Relaxed structures: HfTiO4

In HfTiO4, every Ti atom was replaced by V, Zr or Nb. Each began in the structure of HfTiO4, and the atoms and the lattice relaxed within its symmetry.

HfZrO4 (I-4m2), held on the lattice of HfTiO4, relaxed in PBE (VASP):
{"group": "I-4m2", "cell": {"a": 3.911, "c": 10.149}, "sites": [["Hf", "2d", 0, 0.5, 0.75], ["O", "4e", 0, 0, 0.208], ["O", "4f", 0, 0.5, 0.5454], ["Zr", "2a", 0, 0, 0]]}
